Relaxed structures: In3AlP2As2

In In3AlP2As2, one As atom in 8 (next to 4 In) was replaced by Si or Se. All runs used one cell of 32 atoms, in which the atoms and the lattice relaxed.

Si substituting for As (next to 4 In) in In3AlP2As2 (P3m1), 1 in 8, relaxed in r2SCAN (VASP):
{"group": "P3m1", "cell": {"a": 8.276, "c": 13.782}, "sites": [["Al", "1c", "2/3", "1/3", 0.7554], ["Al", "3d", 0.1668, 0.3336, 0.7569], ["As", "1c", "2/3", "1/3", 0.5766], ["As", "3d", 0.004, 0.502, 0.3142], ["As", "3d", 0.1656, 0.3312, 0.5789], ["In", "1a", 0, 0, 0.5007], ["In", "1a", 0, 0, 0.992], ["In", "1c", "2/3", "1/3", 0.2447], ["In", "3d", 0.002, 0.501, 0.5055], ["In", "3d", 0.1622, 0.3243, 0.2405], ["In", "3d", 0.5007, 0.0014, 0.992], ["P", "1a", 0, 0, 0.8053], ["P", "1c", "2/3", "1/3", 0.0586], ["P", "3d", 0.1672, 0.3344, 0.0557], ["P", "3d", 0.5004, 0.0008, 0.8052], ["Si", "1a", 0, 0, 0.3161]]}

Si substituting for As (next to 4 In) in In3AlP2As2 (P3m1), 1 in 8, relaxed in PBEsol (VASP):
{"group": "P3m1", "cell": {"a": 8.252, "c": 13.73}, "sites": [["Al", "1c", "2/3", "1/3", 0.756], ["Al", "3d", 0.1668, 0.3337, 0.7579], ["As", "1c", "2/3", "1/3", 0.5763], ["As", "3d", 0.0047, 0.5023, 0.3139], ["As", "3d", 0.1655, 0.331, 0.5789], ["In", "1a", 0, 0, 0.5006], ["In", "1a", 0, 0, 0.992], ["In", "1c", "2/3", "1/3", 0.2448], ["In", "3d", 0.0022, 0.5011, 0.5052], ["In", "3d", 0.1619, 0.3237, 0.24], ["In", "3d", 0.5008, 0.0016, 0.9921], ["P", "1a", 0, 0, 0.8054], ["P", "1c", "2/3", "1/3", 0.0587], ["P", "3d", 0.1672, 0.3344, 0.0553], ["P", "3d", 0.5005, 0.0009, 0.8055], ["Si", "1a", 0, 0, 0.316]]}

Se substituting for As (next to 4 In) in In3AlP2As2 (P3m1), 1 in 8, relaxed in r2SCAN (VASP):
{"group": "P3m1", "cell": {"a": 8.337, "c": 13.753}, "sites": [["Al", "1c", "2/3", "1/3", 0.7585], ["Al", "3d", 0.1668, 0.3335, 0.7583], ["As", "1c", "2/3", "1/3", 0.5795], ["As", "3d", 0.1686, 0.3373, 0.5787], ["As", "3d", 0.5021, 0.0043, 0.3149], ["In", "1a", 0, 0, 0.5166], ["In", "1a", 0, 0, 0.9907], ["In", "1c", "2/3", "1/3", 0.2375], ["In", "3d", 0.0001, 0.5, 0.9907], ["In", "3d", 0.173, 0.3459, 0.2389], ["In", "3d", 0.501, 0.0021, 0.5075], ["P", "1a", 0, 0, 0.8036], ["P", "1c", "2/3", "1/3", 0.053], ["P", "3d", 0.1665, 0.333, 0.0542], ["P", "3d", 0.5001, 0.0001, 0.804], ["Se", "1a", 0, 0, 0.3149]]}

Se substituting for As (next to 4 In) in In3AlP2As2 (P3m1), 1 in 8, relaxed in PBEsol (VASP):
{"group": "P3m1", "cell": {"a": 8.318, "c": 13.678}, "sites": [["Al", "1c", "2/3", "1/3", 0.7601], ["Al", "3d", 0.1668, 0.3335, 0.7593], ["As", "1c", "2/3", "1/3", 0.5799], ["As", "3d", 0.1687, 0.3373, 0.5784], ["As", "3d", 0.5026, 0.0051, 0.3147], ["In", "1a", 0, 0, 0.5158], ["In", "1a", 0, 0, 0.991], ["In", "1c", "2/3", "1/3", 0.2363], ["In", "3d", 0.0006, 0.5003, 0.9909], ["In", "3d", 0.173, 0.346, 0.2391], ["In", "3d", 0.5012, 0.0023, 0.5074], ["P", "1a", 0, 0, 0.8037], ["P", "1c", "2/3", "1/3", 0.0516], ["P", "3d", 0.0002, 0.5001, 0.8039], ["P", "3d", 0.1665, 0.333, 0.054], ["Se", "1a", 0, 0, 0.3143]]}
